Crystal record: LuMn4B3O10 (Cm)

The starting structure is that of YbCd4B3O10 (Cm), with Cd replaced by Mn, and Yb replaced by Lu. With the Lu_3 pseudopotential, Lu's bonds to O and F come out up to about 1% shorter than in all-electron runs with the same functional, and volumes up to 4% smaller.

VASP relaxed the atoms and the lattice in PBE+U, with PBE PAW potentials (B, O, Mn_pv, Lu_3), a 520 eV cutoff, Gaussian smearing of 0.05 eV, U = 3.9 eV on Mn d and 3×3×7 k-points along the computed cell's own vectors. r2SCAN was run once at that geometry, with no U, from the same starting spins. The spins are collinear and spin–orbit coupling is left out, so no moment has an orbital part. An atom's moment is the part within a sphere round it, so the atoms' moments needn't add up to the cell's. In a test, such moments on V to Ni lay typically 0.2 to 0.4 μB from measured ordered moments. In a test, a search of spin orders like the one below ended with antiparallel spins for three in four known antiferromagnets, and with parallel ones for seven in eight ferromagnets.

Computing times, on virtual CPUs of a shared Intel Xeon server
Method | k-points | Work | Runs | Total CPU time
PBE+U (VASP) | 3×3×7 | 1 cell of 18 atoms, relaxed | 7 | 93 min
r2SCAN (VASP) | 3×3×7 | 1 cell of 18 atoms, fixed geometry | 1 | 50 min
A total includes any relaxation, mostly from another method's geometry, and further runs for band edges, spin states, other properties or references, whose cells and meshes can differ.

The PBE+U formation energy is against the pure elements, each relaxed by the same method but with no U on Mn. It includes the fitted corrections of Wang et al. (2021) that the Materials Project uses: −0.687 eV for each O and −1.668 eV for each Mn. In a test on known compounds, such values lay typically 0.05 eV per atom from measured enthalpies, and over 0.18 in one case of ten. It doesn't show whether the crystal is stable against other compounds.

Net spin moment of the 18-atom cell: PBE+U gives 0.00 μB, r2SCAN gives 0.00 μB
Formation energy: PBE+U gives −2.691 eV/atom
Volume: PBE+U gives 11.10 Å³ per atom

In PBE+U the state given has antiparallel spins that cancel, and a gap at the computed k-points. Its spins started with sizes of 5 μB on Mn. The crystal was first relaxed from a start with parallel spins, and two other patterns of signs were then tried at that geometry. The lower lay 12 meV per atom of Mn below the first state, so it was relaxed in its turn and is the one given. The first had parallel spins, with a net moment of 20.00 μB for this cell. An order that wasn't tried may lie lower. The relaxation kept the symmetry of the atoms and their starting spins. Any distortions of under 0.02 Å were then averaged out.

The crystal is monoclinic (Cm). Its 18-atom cell in fractional coordinates:
a, b, c = 8.707, 8.707, 3.351 Å; α, β, γ = 94.53°, 94.53°, 126.96°
B 0.1494 0.1494 0.9866
B 0.7728 0.378 0.6131
B 0.378 0.7728 0.6131
O 0.7042 0.7042 0.2698
O 0.2851 0.8348 0.411
O 0.8348 0.2851 0.411
O 0.9127 0.5652 0.8187
O 0.5652 0.9127 0.8187
O 0.9842 0.1386 0.9308
O 0.1386 0.9842 0.9308
O 0.2892 0.575 0.6076
O 0.575 0.2892 0.6076
O 0.3296 0.3296 0.0998
Mn 0.993 0.7683 0.3624
Mn 0.7683 0.993 0.3624
Mn 0.0726 0.4339 0.0373
Mn 0.4339 0.0726 0.0373
Lu 0.5237 0.5237 0.6898

Spin moments in μB, in the same order of atoms:
PBE+U: 0.00 0.01 −0.01 0.00 0.04 −0.04 0.02 −0.02 −0.04 0.04 −0.02 0.02 0.00 4.64 −4.64 −4.64 4.64 0.00
r2SCAN: 0.00 0.01 −0.01 0.00 0.06 −0.06 0.03 −0.03 −0.07 0.07 −0.04 0.04 0.00 4.57 −4.57 −4.58 4.58 0.00